Relaxed structures: CdSe

A uniaxial stress strained CdSe along [0001]. Positive strain is tensile. The atoms and the rest of the lattice relaxed, so that the only stress is the imposed one.

CdSe (P63mc), -1% uniaxial strain along [0001], relaxed in PBE (VASP):
{"group": "P6_3mc", "cell": {"a": 4.401, "c": 7.088}, "sites": [["Cd", "2b", "1/3", "2/3", 0.9987], ["Se", "2b", "1/3", "2/3", 0.3772]]}

CdSe (P63mc), -0.5% uniaxial strain along [0001], relaxed in PBE (VASP):
{"group": "P6_3mc", "cell": {"a": 4.394, "c": 7.124}, "sites": [["Cd", "2b", "1/3", "2/3", 0.9994], ["Se", "2b", "1/3", "2/3", 0.3765]]}

CdSe (P63mc), +0.5% uniaxial strain along [0001], relaxed in PBE (VASP):
{"group": "P6_3mc", "cell": {"a": 4.381, "c": 7.196}, "sites": [["Cd", "2b", "1/3", "2/3", 0.0007], ["Se", "2b", "1/3", "2/3", 0.3752]]}

CdSe (P63mc), +1% uniaxial strain along [0001], relaxed in PBE (VASP):
{"group": "P6_3mc", "cell": {"a": 4.375, "c": 7.232}, "sites": [["Cd", "2b", "1/3", "2/3", 0.0013], ["Se", "2b", "1/3", "2/3", 0.3745]]}

CdSe (P63mc), +1% uniaxial strain along [0001], other dimensions held, relaxed in PBE (VASP):
{"group": "P6_3mc", "cell": {"a": 4.388, "c": 7.232}, "sites": [["Cd", "2b", "1/3", "2/3", 0.001], ["Se", "2b", "1/3", "2/3", 0.3749]]}
